Trigonal Rh4SbAs from first principles

The starting structure is that of Rh4AsP (R-3m), with P replaced by Sb.

We optimised the atoms and lattice with plane-wave PBEsol in Quantum ESPRESSO, keeping the symmetry. For comparison we relaxed it with the machine-learned potential PET-OMAD-S.

Computing times, on virtual CPUs of a shared server
Method | k-points | One run
PBEsol (Quantum ESPRESSO) | 11×11×11 | 2.3 min on 8 CPUs
PET-OMAD-S | n/a | under 1 s on 1 CPU
One run is the wall time to compute the 6-atom cell from scratch, at fixed geometry with those k-points, plus any analysis of its bands, orbitals and charges, which differs between methods.

The density of states is a broadened average over interpolated bands, and can be 20% or more from the value at the Fermi level itself. The k-mesh alone can make changes of about 3% in the density of states, so its trend here is hardly resolved.

Property | PBEsol | PET-OMAD-S
Formation energy (eV/atom) | −0.342 | −0.355
Bulk modulus (GPa) | n/a | 187
Density of states within 0.4 eV of E_F (states/eV per atom) | 0.41 | n/a

At 0 K, PET-OMAD-S finds no imaginary vibration in a supercell of 24 atoms.

The crystal is trigonal (R-3m). Its primitive cell in POSCAR format:
Rh4SbAs
1.0
-4.1167 0 0
2.0583 -3.5651 0
2.0583 1.1884 6.7351
As Rh Sb
1 4 1
Direct
0 0.5 0.5
0.7603 0.3802 0.1405
0.7415 0.8707 0.6122
0.2585 0.1293 0.3878
0.2397 0.6198 0.8595
0 0 0